Computed properties of Ga6NP5 (C222)

Ga6NP5 was derived from In6NP5 (C222; itself made from InP by substitution) by replacing In by Ga.

VASP relaxed the cell in PBE, with PBE PAW potentials (N, P, Ga_d), a 520 eV cutoff, Gaussian smearing of 0.02 eV. That geometry also served for mBJ (VASP). A copy was also relaxed with the machine-learned potential SevenNet-0.

Computing times, on virtual CPUs of a shared server
Method | k-points | One run
PBE (VASP) | 4×4×4 | 82 s on 6 CPUs
mBJ (VASP) | 4×4×4 | 2.8 min on 8 CPUs
SevenNet-0 | n/a | under 1 s on 1 CPU
One run is the wall time to compute the 12-atom cell from scratch, at fixed geometry with those k-points, plus any analysis of its bands, orbitals and charges, which differs between methods.

The formation energy's elemental references include orthorhombic P.

Property | Method and value
Band gap (eV) | PBE gives 0.75, mBJ gives 1.69
Formation energy (eV/atom) | PBE gives −0.342, SevenNet-0 gives −0.320
Volume per atom (Å³) | PBE gives 19.07, SevenNet-0 gives 19.29
Bulk modulus (GPa) | SevenNet-0 gives 72
Harmonic-mean electron mass (m_e) | PBE gives 0.098
Harmonic-mean hole mass (m_e) | PBE gives 0.20, mBJ gives 0.33

In PBE the gap is direct; the valence edge is mainly P p; the conduction edge is mainly Ga s and P s. The tight-binding model GFN1-xTB disagrees on the volume per atom, giving 20.83 Å³.

At 0 K, SevenNet-0 finds no imaginary vibration in a supercell of 24 atoms.

The crystal is orthorhombic (C222). Its primitive cell in extended XYZ format, in Å:
12
Lattice="2.6782 -7.9806 0 2.6781 7.9806 0 0 0 5.3524" pbc="T T T"
N 0 0 2.676
P 2.678 -2.624 2.676
P 2.678 5.435 5.352
P 2.678 2.624 2.676
P 2.678 0 0
P 2.678 -5.435 5.352
Ga 4.149 1.18 3.862
Ga 1.207 1.18 1.49
Ga 1.208 -1.18 3.862
Ga 1.339 -3.99 1.261
Ga 4.149 -1.18 1.49
Ga 1.339 3.99 4.091